Relaxed structures: Ga7P2As2Sb3

One point defect at a time was put into Ga7P2As2Sb3: Ga vacancy (site 6 of 7); Ga-on-As antisite (site 1 of 2); Sb vacancy (site 1 of 3). The perfect cell has 42 atoms. Its lattice was held, and the atoms relaxed.

Ga7P2As2Sb3 (Cm), relaxed in r2SCAN:
{"group": "Cm", "cell": {"a": 7.117, "b": 4.109, "c": 23.637, "beta": 95.76}, "sites": [["As", "2a", 0.1814, 0.5, 0.044], ["As", "2a", 0.3222, 0.5, 0.4665], ["Ga", "2a", 0.0037, 0, 0.0109], ["Ga", "2a", 0.0668, 0.5, 0.7006], ["Ga", "2a", 0.1444, 0, 0.4332], ["Ga", "2a", 0.2162, 0.5, 0.1488], ["Ga", "2a", 0.2851, 0, 0.8553], ["Ga", "2a", 0.357, 0.5, 0.571], ["Ga", "2a", 0.4261, 0, 0.2783], ["P", "2a", 0.0336, 0.5, 0.6007], ["P", "2a", 0.3927, 0, 0.1782], ["Sb", "2a", 0.1069, 0, 0.3207], ["Sb", "2a", 0.2479, 0, 0.7437], ["Sb", "2a", 0.466, 0.5, 0.898]]}

Ga7P2As2Sb3 (Cm), relaxed in PBEsol:
{"group": "Cm", "cell": {"a": 7.099, "b": 4.099, "c": 23.564, "beta": 95.76}, "sites": [["As", "2a", 0.1815, 0.5, 0.0442], ["As", "2a", 0.3221, 0.5, 0.4663], ["Ga", "2a", 0.0039, 0, 0.0118], ["Ga", "2a", 0.0665, 0.5, 0.6998], ["Ga", "2a", 0.1445, 0, 0.4334], ["Ga", "2a", 0.2164, 0.5, 0.1494], ["Ga", "2a", 0.2851, 0, 0.8553], ["Ga", "2a", 0.357, 0.5, 0.5711], ["Ga", "2a", 0.4259, 0, 0.2779], ["P", "2a", 0.0334, 0.5, 0.5999], ["P", "2a", 0.3925, 0, 0.1777], ["Sb", "2a", 0.107, 0, 0.3209], ["Sb", "2a", 0.2479, 0, 0.7437], ["Sb", "2a", 0.4662, 0.5, 0.8986]]}

Ga7P2As2Sb3 (Cm), relaxed in r2SCAN+D4:
{"group": "Cm", "cell": {"a": 7.085, "b": 4.091, "c": 23.539, "beta": 95.76}, "sites": [["As", "2a", 0.1814, 0.5, 0.044], ["As", "2a", 0.3222, 0.5, 0.4665], ["Ga", "2a", 0.0037, 0, 0.0109], ["Ga", "2a", 0.0668, 0.5, 0.7006], ["Ga", "2a", 0.1444, 0, 0.4332], ["Ga", "2a", 0.2162, 0.5, 0.1488], ["Ga", "2a", 0.2851, 0, 0.8553], ["Ga", "2a", 0.357, 0.5, 0.5711], ["Ga", "2a", 0.4261, 0, 0.2783], ["P", "2a", 0.0336, 0.5, 0.6006], ["P", "2a", 0.3927, 0, 0.1781], ["Sb", "2a", 0.107, 0, 0.3208], ["Sb", "2a", 0.2479, 0, 0.7437], ["Sb", "2a", 0.466, 0.5, 0.8981]]}

A neutral Ga vacancy (site 6 of 7) in Ga7P2As2Sb3 (Cm), 42-atom cell, spin-polarized, relaxed in r2SCAN:
41
Lattice="-6.1632 -3.5583 0 -6.1632 3.5583 0 2.0544 -1.1861 -23.5177" pbc="T T T"
Ga -6.163 -1.184 -23.21
Ga -2.05 -1.189 -23.21
Ga -4.111 2.371 -23.21
As -6.162 -3.556 -22.446
As -8.219 -0.002 -22.446
As -4.106 -0.002 -22.45
Ga -4.177 0.039 -19.952
Ga 0.001 -0.08 -19.947
Ga -8.148 0.039 -19.947
P -4.108 -2.37 -19.306
P -2.055 1.184 -19.306
P -6.161 1.185 -19.17
Ga -4.108 -2.362 -16.937
Ga -2.063 1.18 -16.937
Sb -1.728 -1.375 -16.043
Sb -6.179 -0.831 -16.047
Sb -4.425 2.208 -16.047
Ga -6.165 -1.177 -13.404
Ga -2.043 -1.193 -13.401
Ga -4.118 2.369 -13.404
As -6.163 -3.55 -12.585
As -8.225 -0.004 -12.585
As -4.103 -0.004 -12.592
Ga -6.163 -3.548 -10.136
Ga -8.227 -0.005 -10.136
Ga -4.1 -0.005 -10.14
P -4.109 -2.372 -9.406
P -6.163 1.186 -9.428
P -2.055 1.186 -9.406
Ga -4.109 -2.372 -7.06
Ga -6.163 1.186 -7.078
Ga -2.055 1.187 -7.06
Sb -6.163 -1.182 -6.025
Sb -2.051 -1.188 -6.028
Sb -4.112 2.37 -6.025
Ga -6.163 -1.184 -3.394
Ga -2.052 -1.187 -3.398
Ga -4.11 2.371 -3.394
Sb -8.218 0 -2.373
Sb -4.106 -0.002 -2.373
Sb 0 0.001 -2.373

A neutral Ga vacancy (site 6 of 7) in Ga7P2As2Sb3 (Cm), 42-atom cell, spin-polarized, relaxed in PBEsol:
41
Lattice="-6.1478 -3.5494 0 -6.1478 3.5494 0 2.0493 -1.1831 -23.4445" pbc="T T T"
Ga -6.147 -1.183 -23.119
Ga -2.046 -1.185 -23.12
Ga -4.098 2.366 -23.119
As -8.193 0 -22.352
As -4.098 0 -22.354
As 0.002 -0.003 -22.352
Ga 0.003 -0.078 -19.854
Ga -8.127 0.036 -19.854
Ga -4.161 0.036 -19.857
P -4.095 -2.368 -19.235
P -2.046 1.181 -19.235
P -6.143 1.18 -19.036
Ga -4.099 -2.364 -16.862
Ga -2.051 1.183 -16.862
Sb -1.698 -1.386 -16.027
Sb -6.15 -0.775 -16.031
Sb -4.453 2.164 -16.031
Ga -6.151 -1.167 -13.392
Ga -2.042 -1.188 -13.391
Ga -4.115 2.361 -13.392
As -6.151 -3.537 -12.574
As -8.209 -0.003 -12.574
As -4.094 -0.003 -12.573
Ga -6.149 -3.536 -10.122
Ga -8.209 -0.005 -10.122
Ga -4.09 -0.005 -10.122
P -4.099 -2.366 -9.393
P -6.149 1.184 -9.422
P -2.05 1.184 -9.393
Ga -6.148 1.183 -7.072
Ga -4.098 -2.367 -7.048
Ga -2.049 1.183 -7.048
Sb -6.148 -1.178 -6.008
Sb -2.045 -1.186 -6.009
Sb -4.103 2.363 -6.008
Ga -6.147 -1.181 -3.382
Ga -2.046 -1.185 -3.382
Ga -4.1 2.364 -3.382
Sb -6.147 -3.548 -2.351
Sb -8.198 -0.002 -2.351
Sb -4.096 -0.001 -2.351

A neutral Ga vacancy (site 6 of 7) in Ga7P2As2Sb3 (Cm), 42-atom cell, spin-polarized, relaxed in r2SCAN+D4:
41
Lattice="-6.136 -3.5426 0 -6.136 3.5426 0 2.0453 -1.1809 -23.4202" pbc="T T T"
Ga -6.137 -1.179 -23.109
Ga -2.041 -1.183 -23.109
Ga -4.093 2.361 -23.109
As -4.089 -0.001 -22.352
As -6.135 -3.541 -22.348
As -8.182 -0.001 -22.348
Ga 0 -0.079 -19.859
Ga -8.113 0.039 -19.859
Ga -4.159 0.039 -19.864
P -4.09 -2.36 -19.227
P -2.047 1.18 -19.227
P -6.135 1.18 -19.078
Ga -4.089 -2.351 -16.865
Ga -2.054 1.174 -16.865
Sb -1.71 -1.374 -15.983
Sb -6.153 -0.818 -15.986
Sb -4.414 2.195 -15.986
Ga -6.138 -1.171 -13.353
Ga -2.032 -1.188 -13.35
Ga -4.1 2.358 -13.353
As -6.135 -3.534 -12.537
As -8.188 -0.005 -12.537
As -4.083 -0.004 -12.544
Ga -6.136 -3.532 -10.096
Ga -8.19 -0.005 -10.096
Ga -4.081 -0.005 -10.101
P -4.09 -2.362 -9.372
P -6.135 1.18 -9.396
P -2.045 1.18 -9.372
Ga -6.135 1.18 -7.053
Ga -4.091 -2.362 -7.033
Ga -2.046 1.181 -7.033
Sb -6.136 -1.177 -5.999
Sb -2.041 -1.183 -6.002
Sb -4.094 2.36 -5.999
Ga -6.136 -1.179 -3.379
Ga -2.043 -1.182 -3.383
Ga -4.092 2.36 -3.379
Sb -6.136 -3.542 -2.358
Sb -8.182 0 -2.358
Sb -4.088 -0.002 -2.358

A neutral Ga-on-As antisite (site 1 of 2) in Ga7P2As2Sb3 (Cm), 42-atom cell, relaxed in r2SCAN:
42
Lattice="-6.1632 -3.5583 0 -6.1632 3.5583 0 2.0544 -1.1861 -23.5177" pbc="T T T"
Ga -10.274 -1.183 -23.26
Ga -6.167 -1.186 -23.26
Ga -2.055 -1.186 -23.256
As -8.22 0.001 -22.48
As -4.112 0.002 -22.489
As -0.002 0.002 -22.48
Ga -8.224 0.003 -20.006
Ga -4.116 0.004 -20.019
Ga -0.006 0.004 -20.006
P -4.114 -2.363 -19.323
P -6.167 1.188 -19.32
P -2.065 1.186 -19.323
Ga -4.113 -2.342 -16.959
Ga -6.143 1.174 -16.954
Ga -2.082 1.174 -16.959
Sb -10.276 -1.16 -15.92
Sb -6.188 -1.196 -15.92
Sb -2.043 -1.193 -15.915
Ga -6.148 -1.174 -13.235
Ga -2.072 -1.176 -13.225
Ga -4.112 2.353 -13.235
As -6.166 -3.555 -12.585
As -8.222 0.001 -12.585
Ga -4.116 0.004 -12.631
Ga -4.095 -0.008 -10.151
Ga -6.158 -3.56 -10.134
Ga -8.213 -0.004 -10.134
P -8.197 -2.368 -9.412
P -4.103 -2.392 -9.412
P -6.168 1.189 -9.42
Ga -8.206 -2.373 -7.081
Ga -4.102 -2.382 -7.081
Ga -6.159 1.184 -7.087
Sb -6.15 -1.185 -6.031
Sb -2.053 -1.187 -6.034
Sb -4.103 2.36 -6.031
Ga -6.159 -1.184 -3.412
Ga -2.053 -1.187 -3.414
Ga -4.108 2.368 -3.412
Sb -6.162 -3.558 -2.401
Sb -8.217 -0.001 -2.401
Sb -4.105 -0.002 -2.395

A neutral Ga-on-As antisite (site 1 of 2) in Ga7P2As2Sb3 (Cm), 42-atom cell, relaxed in PBEsol:
42
Lattice="-6.1478 -3.5494 0 -6.1478 3.5494 0 2.0493 -1.1831 -23.4445" pbc="T T T"
Ga -10.249 -1.18 -23.174
Ga -6.151 -1.183 -23.174
Ga -2.05 -1.183 -23.171
As -8.199 0 -22.399
As -4.101 0.001 -22.407
As -0.001 0.001 -22.399
Ga -8.201 0.002 -19.924
Ga -4.104 0.003 -19.936
Ga -0.004 0.003 -19.924
P -4.102 -2.359 -19.262
P -6.15 1.184 -19.26
P -2.057 1.182 -19.262
Ga -4.1 -2.334 -16.904
Ga -6.124 1.169 -16.902
Ga -2.078 1.168 -16.904
Sb -10.248 -1.158 -15.857
Sb -6.17 -1.195 -15.857
Sb -2.033 -1.192 -15.852
Ga -6.135 -1.173 -13.185
Ga -2.064 -1.175 -13.176
Ga -4.101 2.35 -13.185
As -6.149 -3.547 -12.558
As -8.2 -0.001 -12.558
Ga -4.102 0.002 -12.612
Ga -6.144 -3.551 -10.108
Ga -8.194 -0.003 -10.108
Ga -4.09 -0.005 -10.118
P -8.181 -2.362 -9.408
P -4.094 -2.382 -9.408
P -6.151 1.185 -9.414
Ga -8.19 -2.367 -7.076
Ga -4.094 -2.372 -7.076
Ga -6.144 1.181 -7.081
Sb -6.137 -1.181 -6.022
Sb -2.049 -1.183 -6.024
Sb -4.095 2.356 -6.022
Ga -6.146 -1.18 -3.407
Ga -2.048 -1.184 -3.409
Ga -4.1 2.363 -3.407
Sb -6.148 -3.548 -2.387
Sb -8.198 0 -2.387
Sb -4.096 -0.001 -2.382

A neutral Ga-on-As antisite (site 1 of 2) in Ga7P2As2Sb3 (Cm), 42-atom cell, relaxed in r2SCAN+D4:
42
Lattice="-6.136 -3.5426 0 -6.136 3.5426 0 2.0453 -1.1809 -23.4202" pbc="T T T"
Ga -10.229 -1.178 -23.161
Ga -6.14 -1.18 -23.161
Ga -2.046 -1.18 -23.157
As -6.138 -3.541 -22.385
As -8.184 0.001 -22.385
As -4.095 0.002 -22.394
Ga -8.188 0.004 -19.921
Ga -4.099 0.005 -19.933
Ga -0.006 0.004 -19.921
P -4.097 -2.352 -19.245
P -6.141 1.184 -19.241
P -2.057 1.181 -19.245
Ga -4.095 -2.332 -16.889
Ga -6.118 1.17 -16.884
Ga -2.074 1.169 -16.889
Sb -10.231 -1.154 -15.851
Sb -6.161 -1.191 -15.851
Sb -2.036 -1.186 -15.843
Ga -6.121 -1.168 -13.179
Ga -2.062 -1.171 -13.167
Ga -4.095 2.342 -13.179
Ga -4.098 0.004 -12.581
As -6.139 -3.539 -12.535
As -8.186 0 -12.535
Ga -6.129 -3.545 -10.093
Ga -8.176 -0.005 -10.093
Ga -4.075 -0.009 -10.113
P -8.161 -2.359 -9.378
P -4.083 -2.381 -9.378
P -6.138 1.182 -9.387
Ga -8.169 -2.363 -7.055
Ga -4.083 -2.372 -7.055
Ga -6.131 1.178 -7.063
Sb -6.122 -1.18 -6.006
Sb -2.043 -1.182 -6.009
Sb -4.085 2.349 -6.006
Ga -6.131 -1.179 -3.399
Ga -2.043 -1.182 -3.401
Ga -4.09 2.357 -3.399
Sb -6.134 -3.543 -2.388
Sb -8.181 -0.001 -2.388
Sb -4.087 -0.002 -2.381

A neutral Sb vacancy (site 1 of 3) in Ga7P2As2Sb3 (Cm), 42-atom cell, relaxed in r2SCAN:
41
Lattice="-6.1632 -3.5583 0 -6.1632 3.5583 0 2.0544 -1.1861 -23.5177" pbc="T T T"
Ga -6.164 -1.185 -23.475
Ga -4.11 2.372 -23.475
Ga -2.055 -1.186 -22.976
As -6.133 -3.54 -22.568
As -8.218 -0.035 -22.568
As -4.141 0.019 -22.566
Ga -6.164 -3.557 -20.071
Ga -8.219 0 -20.071
Ga -4.111 0.001 -20.07
P -4.109 -2.372 -19.375
P -6.165 1.187 -19.375
P -2.055 1.186 -19.375
Ga -8.218 -2.369 -17.007
Ga -4.112 -2.373 -17.007
Ga -6.161 1.185 -17.007
Sb -6.163 -1.186 -15.998
Sb -2.055 -1.186 -16.005
Sb -4.109 2.372 -15.998
Ga -6.162 -1.185 -13.338
Ga -2.056 -1.185 -13.342
Ga -4.109 2.371 -13.338
As -8.218 0 -12.551
As 0 0 -12.551
As -4.109 0 -12.54
Ga -8.217 0 -10.076
Ga -4.108 0 -10.06
Ga 0 -0.001 -10.076
P -8.207 -2.366 -9.362
P -4.109 -2.384 -9.362
P -6.172 1.191 -9.361
Ga -4.108 -2.359 -6.996
Ga -6.15 1.179 -6.995
Ga -2.065 1.179 -6.996
Sb -6.149 -1.179 -5.899
Sb -2.067 -1.179 -5.9
Sb -4.108 2.356 -5.899
Ga -5.63 -0.882 -3.197
Ga -2.586 -0.879 -3.198
Ga -4.106 1.759 -3.197
Sb -8.215 0.001 -2.59
Sb 0.001 -0.002 -2.59

A neutral Sb vacancy (site 1 of 3) in Ga7P2As2Sb3 (Cm), 42-atom cell, relaxed in PBEsol:
41
Lattice="-6.1478 -3.5494 0 -6.1478 3.5494 0 2.0493 -1.1831 -23.4445" pbc="T T T"
Ga -6.149 -1.183 -23.418
Ga -4.1 2.367 -23.418
Ga -2.051 -1.182 -22.966
As -6.116 -3.53 -22.526
As -8.198 -0.037 -22.526
As -4.134 0.02 -22.524
Ga -8.199 0.006 -20.035
Ga -4.097 -0.001 -20.033
Ga -0.006 -0.001 -20.035
P -8.198 -2.364 -19.348
P -4.101 -2.367 -19.348
P -6.149 1.184 -19.348
Ga -8.199 -2.361 -16.99
Ga -4.104 -2.367 -16.99
Ga -6.147 1.183 -16.991
Sb -2.05 -1.183 -15.954
Sb -6.147 -1.182 -15.944
Sb -4.099 2.365 -15.944
Ga -6.147 -1.182 -13.281
Ga -2.051 -1.182 -13.287
Ga -4.099 2.365 -13.281
As -8.197 0.001 -12.498
As -4.098 0 -12.486
As -0.001 0 -12.498
Ga -8.196 0 -10.018
Ga -4.098 -0.001 -10.001
Ga 0 -0.001 -10.018
P -8.186 -2.36 -9.317
P -4.098 -2.379 -9.317
P -6.156 1.188 -9.317
Ga -4.098 -2.343 -6.952
Ga -6.124 1.17 -6.953
Ga -2.069 1.171 -6.952
Sb -6.14 -1.18 -5.839
Sb -2.053 -1.181 -5.843
Sb -4.097 2.358 -5.839
Ga -2.592 -0.87 -3.152
Ga -5.593 -0.861 -3.15
Ga -4.1 1.725 -3.15
Sb -6.144 -3.547 -2.606
Sb -8.197 -0.005 -2.606

A neutral Sb vacancy (site 1 of 3) in Ga7P2As2Sb3 (Cm), 42-atom cell, relaxed in r2SCAN+D4:
41
Lattice="-6.136 -3.5426 0 -6.136 3.5426 0 2.0453 -1.1809 -23.4202" pbc="T T T"
Ga -6.137 -1.181 -23.38
Ga -4.091 2.362 -23.38
Ga -2.046 -1.18 -22.908
As -6.107 -3.525 -22.482
As -8.182 -0.034 -22.482
As -4.122 0.018 -22.481
Ga -8.182 0.002 -19.994
Ga -4.091 0 -19.993
Ga -0.002 0 -19.994
P -4.092 -2.362 -19.303
P -6.137 1.182 -19.303
P -2.046 1.182 -19.303
Ga -8.182 -2.358 -16.943
Ga -4.094 -2.363 -16.943
Ga -6.134 1.18 -16.943
Sb -6.136 -1.18 -15.931
Sb -2.046 -1.181 -15.939
Sb -4.091 2.361 -15.931
Ga -6.135 -1.18 -13.281
Ga -2.047 -1.18 -13.286
Ga -4.091 2.361 -13.281
As -8.181 0.001 -12.497
As -4.09 0 -12.485
As -0.001 0 -12.497
Ga -8.181 0.001 -10.03
Ga -4.09 0 -10.012
Ga 0 -0.001 -10.03
P -8.171 -2.356 -9.319
P -4.091 -2.374 -9.319
P -6.145 1.186 -9.319
Ga -4.09 -2.349 -6.96
Ga -6.123 1.173 -6.96
Ga -2.056 1.174 -6.96
Sb -6.122 -1.174 -5.861
Sb -2.057 -1.174 -5.863
Sb -4.09 2.346 -5.861
Ga -5.596 -0.868 -3.17
Ga -2.579 -0.873 -3.171
Ga -4.092 1.738 -3.17
Sb -6.134 -3.542 -2.583
Sb -8.181 -0.002 -2.583
